Relaxed structures: W4Hf3Si5

Biaxial strain was applied to W4Hf3Si5 in the (001) plane. Positive strain is tensile. Indices refer to the conventional cell of the ordered crystal (Cm). The atoms and the rest of the lattice relaxed, so that the only stress is the imposed one.

W4Hf3Si5 (Cm), -1.5% biaxial strain in the (001) plane, relaxed in PBE (Quantum ESPRESSO):
{"group": "Cm", "cell": {"a": 10.477, "b": 4.374, "c": 8.635, "beta": 91.11}, "sites": [["Hf", "2a", 0.1736, 0.5, 0.4825], ["Hf", "2a", 0.1825, 0, 0.7767], ["Hf", "2a", 0.3615, 0, 0.4905], ["Si", "2a", 0.1274, 0, 0.2228], ["Si", "2a", 0.1722, 0.5, 0.0024], ["Si", "2a", 0.3112, 0, 0.0515], ["Si", "2a", 0.3621, 0.5, 0.7047], ["Si", "2a", 0.3689, 0.5, 0.2688], ["W", "2a", 0.006, 0.5, 0.2066], ["W", "2a", 0.0261, 0, 0.4957], ["W", "2a", 0.4186, 0.5, 0.9836], ["W", "2a", 0.4898, 0, 0.8142]]}

W4Hf3Si5 (Cm), -0.75% biaxial strain in the (001) plane, relaxed in PBE (Quantum ESPRESSO):
{"group": "Cm", "cell": {"a": 10.557, "b": 4.407, "c": 8.582, "beta": 91.02}, "sites": [["Hf", "2a", 0.1734, 0.5, 0.4823], ["Hf", "2a", 0.1817, 0, 0.7769], ["Hf", "2a", 0.3623, 0, 0.491], ["Si", "2a", 0.1251, 0, 0.2195], ["Si", "2a", 0.173, 0.5, 0.0018], ["Si", "2a", 0.3119, 0, 0.052], ["Si", "2a", 0.3619, 0.5, 0.7047], ["Si", "2a", 0.3695, 0.5, 0.2703], ["W", "2a", 0.0058, 0.5, 0.2059], ["W", "2a", 0.0267, 0, 0.4963], ["W", "2a", 0.4184, 0.5, 0.9845], ["W", "2a", 0.4902, 0, 0.8148]]}

W4Hf3Si5 (Cm), +0.75% biaxial strain in the (001) plane, relaxed in PBE (Quantum ESPRESSO):
{"group": "Cm", "cell": {"a": 10.716, "b": 4.474, "c": 8.481, "beta": 90.84}, "sites": [["Hf", "2a", 0.1728, 0.5, 0.4821], ["Hf", "2a", 0.1801, 0, 0.7773], ["Hf", "2a", 0.3639, 0, 0.4923], ["Si", "2a", 0.1211, 0, 0.2136], ["Si", "2a", 0.1743, 0.5, 0.0004], ["Si", "2a", 0.3133, 0, 0.0529], ["Si", "2a", 0.3617, 0.5, 0.7044], ["Si", "2a", 0.3704, 0.5, 0.2733], ["W", "2a", 0.0057, 0.5, 0.205], ["W", "2a", 0.0281, 0, 0.4973], ["W", "2a", 0.4178, 0.5, 0.9861], ["W", "2a", 0.4909, 0, 0.8152]]}

W4Hf3Si5 (Cm), +1.5% biaxial strain in the (001) plane, relaxed in PBE (Quantum ESPRESSO):
{"group": "Cm", "cell": {"a": 10.796, "b": 4.507, "c": 8.431, "beta": 90.74}, "sites": [["Hf", "2a", 0.1725, 0.5, 0.4819], ["Hf", "2a", 0.1794, 0, 0.7777], ["Hf", "2a", 0.3647, 0, 0.493], ["Si", "2a", 0.1193, 0, 0.2108], ["Si", "2a", 0.1748, 0.5, 0.9996], ["Si", "2a", 0.314, 0, 0.0535], ["Si", "2a", 0.3615, 0.5, 0.7041], ["Si", "2a", 0.3709, 0.5, 0.2749], ["W", "2a", 0.0057, 0.5, 0.2047], ["W", "2a", 0.0287, 0, 0.4979], ["W", "2a", 0.4174, 0.5, 0.9867], ["W", "2a", 0.4912, 0, 0.8153]]}

W4Hf3Si5 (Cm), +1.5% biaxial strain in the (001) plane, other dimensions held, relaxed in PBE (Quantum ESPRESSO):
{"group": "Cm", "cell": {"a": 10.796, "b": 4.507, "c": 8.532, "beta": 90.94}, "sites": [["Hf", "2a", 0.1734, 0.5, 0.4817], ["Hf", "2a", 0.1795, 0, 0.7772], ["Hf", "2a", 0.3656, 0, 0.4933], ["Si", "2a", 0.1191, 0, 0.2117], ["Si", "2a", 0.1737, 0.5, 0.9999], ["Si", "2a", 0.3132, 0, 0.0529], ["Si", "2a", 0.3632, 0.5, 0.7043], ["Si", "2a", 0.3713, 0.5, 0.2741], ["W", "2a", 0.0054, 0.5, 0.2042], ["W", "2a", 0.0289, 0, 0.4971], ["W", "2a", 0.4164, 0.5, 0.9865], ["W", "2a", 0.4902, 0, 0.8171]]}
